Relaxed structures: NbMoN2

One point defect at a time was put into NbMoN2: N vacancy; Mo vacancy; C interstitial. The perfect cell has 36 atoms. Its lattice was held, and the atoms relaxed.

A neutral N vacancy in NbMoN2 (P-6m2), 36-atom cell, relaxed in PBE (VASP):
{"group": "R3m", "cell": {"a": 8.876, "c": 16.509}, "sites": [["Mo", "9b", 0.2217, 0.4433, 0.8322], ["Mo", "9b", 0.222, 0.4441, 0.1661], ["Mo", "9b", 0.2222, 0.4444, 0.5032], ["N", "3a", 0, 0, 0.0838], ["N", "3a", 0, 0, 0.2477], ["N", "3a", 0, 0, 0.4177], ["N", "3a", 0, 0, 0.5809], ["N", "3a", 0, 0, 0.7567], ["N", "18c", 0.0003, 0.3329, 0.5818], ["N", "18c", 0.001, 0.3318, 0.085], ["Nb", "9b", 0.1098, 0.2196, 0.9962], ["Nb", "9b", 0.1104, 0.5552, 0.0002], ["Nb", "9b", 0.1108, 0.5554, 0.3346]]}

A neutral C interstitial in NbMoN2 (P-6m2), 36-atom cell, relaxed in PBE (VASP):
37
Lattice="4.4381 2.5623 -5.5029 4.4381 -2.5623 5.5029 0 -5.1246 -5.5029" pbc="T T T"
N 4.472 -2.543 -9.844
C 4.489 -2.533 -7.596
N 4.478 -2.539 -6.291
Nb 2.952 -3.421 -5.351
Nb 6.005 -3.421 -5.351
Nb 4.478 -0.776 -5.351
N 3.053 -5.207 -4.135
N 5.907 -5.208 -4.136
N 1.455 -2.44 -4.135
N 7.503 -2.443 -4.137
N 2.881 0.032 -4.136
N 6.073 0.032 -4.137
N 4.476 -2.54 -3.954
Mo 1.618 -4.19 -2.993
Mo 7.358 -4.202 -3
Mo 4.478 0.787 -3
Mo 4.482 -4.306 -2.725
Mo 2.95 -1.652 -2.725
Mo 5.99 -1.666 -2.722
N 2.91 -5.118 -1.435
N 6.055 -5.116 -1.438
N 1.461 -2.608 -1.435
N 7.493 -2.616 -1.439
N 4.477 -2.54 -1.371
N 3.035 0.115 -1.438
N 5.919 0.11 -1.439
Nb 4.478 -5.947 -0.087
Nb 2.998 -3.394 -0.064
Nb 5.957 -3.394 -0.065
Nb 1.527 -0.835 -0.087
Nb 4.477 -0.831 -0.065
Nb 7.425 -0.838 -0.091
N 4.477 -2.54 1.364
Mo 4.474 -4.248 2.742
Mo 2.996 -1.689 2.742
Mo 5.956 -1.686 2.743
N 4.476 -2.541 4.035
